Relaxed structures: CdSe

Biaxial strain was applied to CdSe in the (110) plane. Positive strain is tensile. The atoms and the rest of the lattice relaxed, so that the only stress is the imposed one.

CdSe (F-43m), relaxed in PBEsol+D3(BJ) (GPAW):
{"group": "F-43m", "cell": {"a": 6.013}, "sites": [["Cd", "4a", 0, 0, 0], ["Se", "4c", 0.25, 0.25, 0.25]]}

CdSe (F-43m), -1.2% biaxial strain in the (110) plane, relaxed in r2SCAN (VASP):
{"group": "Imm2", "cell": {"a": 4.288, "b": 4.395, "c": 6.065}, "sites": [["Cd", "2a", 0, 0, 0.0027], ["Se", "2b", 0, 0.5, 0.2473]]}

CdSe (F-43m), -1.2% biaxial strain in the (110) plane, relaxed in PBEsol (Quantum ESPRESSO):
{"group": "Imm2", "cell": {"a": 4.255, "b": 4.36, "c": 6.017}, "sites": [["Cd", "2a", 0, 0, 0.9973], ["Se", "2b", 0, 0.5, 0.7527]]}

CdSe (F-43m), -1.2% biaxial strain in the (110) plane, relaxed in PBEsol+D3(BJ) (GPAW):
{"group": "Imm2", "cell": {"a": 4.201, "b": 4.309, "c": 5.941}, "sites": [["Cd", "2a", 0, 0, 0.997], ["Se", "2b", 0, 0.5, 0.753]]}

CdSe (F-43m), -1.2% biaxial strain in the (110) plane, relaxed in SCAN+rVV10 (VASP):
{"group": "Imm2", "cell": {"a": 4.263, "b": 4.373, "c": 6.029}, "sites": [["Cd", "2a", 0, 0, 0.9966], ["Se", "2b", 0, 0.5, 0.7534]]}

CdSe (F-43m), +1.2% biaxial strain in the (110) plane, relaxed in r2SCAN (VASP):
{"group": "Imm2", "cell": {"a": 4.289, "b": 4.393, "c": 6.212}, "sites": [["Cd", "2a", 0, 0, 0.9976], ["Se", "2b", 0, 0.5, 0.7524]]}

CdSe (F-43m), +1.2% biaxial strain in the (110) plane, relaxed in PBEsol (Quantum ESPRESSO):
{"group": "Imm2", "cell": {"a": 4.255, "b": 4.358, "c": 6.163}, "sites": [["Cd", "2a", 0, 0, 0.9976], ["Se", "2b", 0, 0.5, 0.7524]]}

CdSe (F-43m), +1.2% biaxial strain in the (110) plane, relaxed in PBEsol+D3(BJ) (GPAW):
{"group": "Imm2", "cell": {"a": 4.197, "b": 4.303, "c": 6.085}, "sites": [["Cd", "2a", 0, 0, 0.9973], ["Se", "2b", 0, 0.5, 0.7527]]}

CdSe (F-43m), +1.2% biaxial strain in the (110) plane, relaxed in SCAN+rVV10 (VASP):
{"group": "Imm2", "cell": {"a": 4.256, "b": 4.366, "c": 6.175}, "sites": [["Cd", "2a", 0, 0, 0.9974], ["Se", "2b", 0, 0.5, 0.7526]]}

CdSe (F-43m), +2.4% biaxial strain in the (110) plane, relaxed in r2SCAN (VASP):
{"group": "Imm2", "cell": {"a": 4.241, "b": 4.445, "c": 6.286}, "sites": [["Cd", "2a", 0, 0, 0.9955], ["Se", "2b", 0, 0.5, 0.7545]]}

CdSe (F-43m), +2.4% biaxial strain in the (110) plane, relaxed in PBEsol+D3(BJ) (GPAW):
{"group": "Imm2", "cell": {"a": 4.145, "b": 4.354, "c": 6.157}, "sites": [["Cd", "2a", 0, 0, 0.0052], ["Se", "2b", 0, 0.5, 0.2448]]}

CdSe (F-43m), +2.4% biaxial strain in the (110) plane, relaxed in SCAN+rVV10 (VASP):
{"group": "Imm2", "cell": {"a": 4.203, "b": 4.418, "c": 6.248}, "sites": [["Cd", "2a", 0, 0, 0.9949], ["Se", "2b", 0, 0.5, 0.7551]]}

CdSe (F-43m), +2.4% biaxial strain in the (110) plane, other dimensions held, relaxed in r2SCAN (VASP):
{"group": "Imm2", "cell": {"a": 4.341, "b": 4.445, "c": 6.286}, "sites": [["Cd", "2a", 0, 0, 0.9978], ["Se", "2b", 0, 0.5, 0.7522]]}

CdSe (F-43m), +2.4% biaxial strain in the (110) plane, other dimensions held, relaxed in PBEsol+D3(BJ) (GPAW):
{"group": "Imm2", "cell": {"a": 4.252, "b": 4.354, "c": 6.157}, "sites": [["Cd", "2a", 0, 0, 0.0024], ["Se", "2b", 0, 0.5, 0.2476]]}

CdSe (F-43m), +2.4% biaxial strain in the (110) plane, other dimensions held, relaxed in SCAN+rVV10 (VASP):
{"group": "Imm2", "cell": {"a": 4.315, "b": 4.418, "c": 6.248}, "sites": [["Cd", "2a", 0, 0, 0.9983], ["Se", "2b", 0, 0.5, 0.7517]]}
